Relaxed structures: Ca3Zn2Ga9

In Ca3Zn2Ga9, one Ga atom in 18 (12-fold site) was replaced by In or Hg. All runs used one cell of 28 atoms, in which the atoms and the lattice relaxed.

In substituting for Ga (12-fold site) in Ca3Zn2Ga9 (C2/m), 1 in 18, relaxed in r2SCAN:
{"group": "C2/m", "cell": {"a": 13.525, "b": 9.806, "c": 8.612, "beta": 108.52}, "sites": [["Ca", "2a", 0, 0, 0], ["Ca", "2c", 0, 0, 0.5], ["Ca", "4i", 0.1922, 0.5, 0.8487], ["Ca", "4i", 0.1923, 0.5, 0.3439], ["Ga", "2b", 0, 0.5, 0], ["Ga", "8j", 0.1463, 0.2789, 0.0731], ["Ga", "8j", 0.1506, 0.2747, 0.5752], ["Ga", "8j", 0.1557, 0.13, 0.3268], ["Ga", "8j", 0.1569, 0.1304, 0.829], ["In", "2d", 0, 0.5, 0.5], ["Zn", "8j", 0.0002, 0.2958, 0.7569]]}

In substituting for Ga (12-fold site) in Ca3Zn2Ga9 (C2/m), 1 in 18, relaxed in PBEsol:
{"group": "C2/m", "cell": {"a": 13.35, "b": 9.785, "c": 8.572, "beta": 108.63}, "sites": [["Ca", "2a", 0, 0, 0], ["Ca", "2c", 0, 0, 0.5], ["Ca", "4i", 0.1926, 0.5, 0.8488], ["Ca", "4i", 0.1927, 0.5, 0.344], ["Ga", "2b", 0, 0.5, 0], ["Ga", "8j", 0.1442, 0.2794, 0.0723], ["Ga", "8j", 0.1488, 0.2746, 0.5744], ["Ga", "8j", 0.1561, 0.1294, 0.3271], ["Ga", "8j", 0.1572, 0.1299, 0.8297], ["In", "2d", 0, 0.5, 0.5], ["Zn", "8j", 0.0001, 0.2969, 0.7554]]}

Hg substituting for Ga (12-fold site) in Ca3Zn2Ga9 (C2/m), 1 in 18, relaxed in r2SCAN:
{"group": "C2/m", "cell": {"a": 13.497, "b": 9.8, "c": 8.592, "beta": 108.48}, "sites": [["Ca", "2a", 0, 0, 0], ["Ca", "2c", 0, 0, 0.5], ["Ca", "4i", 0.1921, 0.5, 0.3442], ["Ca", "4i", 0.1923, 0.5, 0.8481], ["Ga", "2b", 0, 0.5, 0], ["Ga", "8j", 0.146, 0.279, 0.0729], ["Ga", "8j", 0.1487, 0.2764, 0.5743], ["Ga", "8j", 0.1567, 0.1303, 0.328], ["Ga", "8j", 0.1571, 0.1303, 0.829], ["Hg", "2d", 0, 0.5, 0.5], ["Zn", "8j", 0.0002, 0.2963, 0.7556]]}

Hg substituting for Ga (12-fold site) in Ca3Zn2Ga9 (C2/m), 1 in 18, relaxed in PBEsol:
{"group": "C2/m", "cell": {"a": 13.322, "b": 9.764, "c": 8.56, "beta": 108.6}, "sites": [["Ca", "2a", 0, 0, 0], ["Ca", "2c", 0, 0, 0.5], ["Ca", "4i", 0.1931, 0.5, 0.3442], ["Ca", "4i", 0.1934, 0.5, 0.8489], ["Ga", "2b", 0, 0.5, 0], ["Ga", "8j", 0.1446, 0.2794, 0.0725], ["Ga", "8j", 0.1472, 0.2769, 0.5737], ["Ga", "8j", 0.1565, 0.13, 0.3281], ["Ga", "8j", 0.1566, 0.1302, 0.829], ["Hg", "2d", 0, 0.5, 0.5], ["Zn", "8j", 0.0001, 0.2992, 0.7547]]}

Hg substituting for Ga (12-fold site) in Ca3Zn2Ga9 (C2/m), 1 in 18, relaxed in r2SCAN+SOC:
{"group": "C2/m", "cell": {"a": 13.495, "b": 9.776, "c": 8.6, "beta": 108.47}, "sites": [["Ca", "2a", 0, 0, 0], ["Ca", "2c", 0, 0, 0.5], ["Ca", "4i", 0.1925, 0.5, 0.3444], ["Ca", "4i", 0.1928, 0.5, 0.8482], ["Ga", "2b", 0, 0.5, 0], ["Ga", "8j", 0.1458, 0.2792, 0.0729], ["Ga", "8j", 0.1484, 0.2766, 0.5743], ["Ga", "8j", 0.1567, 0.1306, 0.3282], ["Ga", "8j", 0.157, 0.1306, 0.829], ["Hg", "2d", 0, 0.5, 0.5], ["Zn", "8j", 0.0002, 0.2975, 0.755]]}
